Relaxed structures: Cu2ZnSnS4

In Cu2ZnSnS4, one S atom in 16 was replaced by P or As. All runs used one cell of 32 atoms, in which the atoms and the lattice relaxed.

P substituting for S in Cu2ZnSnS4 (I-42m), 1 in 16, relaxed in PBEsol (VASP):
32
Lattice="5.3439 5.3439 0 -5.3855 5.3855 0.0009 -0.0217 5.3656 10.8186" pbc="T T T"
Sn 2.675 8.013 0.024
Zn -0.046 10.734 0.035
S 1.281 4.063 1.436
S -1.314 6.658 1.429
S 1.268 9.42 1.449
S 4.056 6.632 1.497
Cu 0.017 2.682 2.73
Cu 2.662 5.327 2.73
Cu -2.695 5.372 2.699
Cu -0.028 8.039 2.699
S -1.399 3.985 3.931
S 1.359 6.743 3.931
S -3.99 6.744 3.954
S -1.4 9.334 3.954
Sn -0.029 5.373 5.395
Zn -2.698 8.042 5.38
Zn 2.679 8.009 5.417
Sn -0.112 10.8 5.472
S 1.346 9.342 6.807
S -4.006 9.35 6.849
S -1.412 6.756 6.86
P -1.492 12.18 6.951
Cu -0.019 8.07 8.094
Cu -2.738 10.741 8.118
Cu 2.618 10.707 8.094
Cu -0.053 13.426 8.118
S 1.235 6.657 9.37
S -1.339 9.428 9.356
S 4.03 9.453 9.37
S 1.26 12.027 9.356
Zn -0.038 10.726 10.798
Sn -2.732 13.42 10.809

As substituting for S in Cu2ZnSnS4 (I-42m), 1 in 16, relaxed in PBEsol (VASP):
32
Lattice="5.3513 5.3513 0 -5.3985 5.3985 0.0031 -0.0267 5.378 10.8512" pbc="T T T"
Sn 2.688 8.015 0.04
Zn -0.056 10.759 0.06
S 1.284 4.068 1.433
S -1.318 6.669 1.417
S 1.27 9.432 1.448
S 4.063 6.64 1.523
Cu 0.026 2.688 2.74
Cu 2.664 5.325 2.74
Cu -2.698 5.383 2.69
Cu -0.032 8.049 2.69
S -1.396 4.002 3.924
S 1.349 6.747 3.924
S -3.989 6.753 3.953
S -1.402 9.34 3.953
Sn -0.039 5.39 5.404
Zn -2.697 8.048 5.382
Zn 2.643 8.06 5.38
Sn -0.112 10.814 5.463
S -4.015 9.367 6.842
S 1.34 9.363 6.817
S -1.418 6.77 6.877
As -1.525 12.228 7.028
Cu -0.024 8.091 8.108
Cu 2.612 10.727 8.108
Cu -2.833 10.686 8.224
Cu 0.017 13.536 8.224
S 1.209 6.678 9.412
S -1.346 9.433 9.393
S 4.025 9.493 9.412
S 1.27 12.048 9.393
Sn 2.652 8.051 10.839
Zn -0.043 10.745 10.827
